Crystal record: Hf2TiVSi8 (Cm)

The starting structure is that of TiSi2 (Cmcm), with 1/2 of the Ti replaced by Hf and 1/4 of the Ti replaced by V in one ordered arrangement.

Method
VASP relaxed the cell in PBEsol, with PBE PAW potentials (Si, Ti_sv, V_sv, Hf_pv), a 500 eV cutoff, Gaussian smearing of 0.1 eV. That geometry also served for r2SCAN (VASP). A copy was also relaxed with the machine-learned potential PET-MAD-S 1.6.

Computing times, on virtual CPUs of a shared server
Method | k-points | One run
PBEsol (VASP) | 9×5×9 | 3.3 min on 8 CPUs
r2SCAN (VASP) | 9×5×9 | 5.4 min on 12 CPUs
PET-MAD-S 1.6 | n/a | under 1 s on 1 CPU
One run is the wall time to compute the 12-atom cell from scratch, at fixed geometry with those k-points, plus any analysis of its bands, orbitals and charges, which differs between methods.

The density of states is a broadened average over interpolated bands, and can be 20% or more from the value at the Fermi level itself.

Structure
The crystal is monoclinic (Cm). Its primitive cell in extended XYZ format, in Å:
12
Lattice="0 3.5762 0 -3.3422 0 6.3386 4.397 -1.7881 6.3711" pbc="T T T"
Si 1.539 0 10.038
Si -2.208 1.788 5.989
Si 1.006 1.788 5.551
Si 1.836 0 3.983
Si 3.273 0 6.684
Si -0.545 1.788 2.682
Si -0.752 1.788 8.753
Si 0.083 0 7.165
Ti 0.856 0 1.466
V 0.168 1.788 11.224
Hf 1.91 1.788 8.105
Hf -0.836 0 4.617

Stability
At 0 K, PET-MAD-S 1.6 finds no imaginary vibration in a supercell of 24 atoms.

Properties
Formation energy (eV/atom): PBEsol gives −0.562, PET-MAD-S 1.6 gives −0.462
Volume per atom (Å³): PBEsol gives 14.65, PET-MAD-S 1.6 gives 14.79
Bulk modulus (GPa): PET-MAD-S 1.6 gives 136
Density of states within 0.4 eV of E_F (states/eV per atom): PBEsol gives 0.40, r2SCAN gives 0.36

It has no band gap in PBEsol.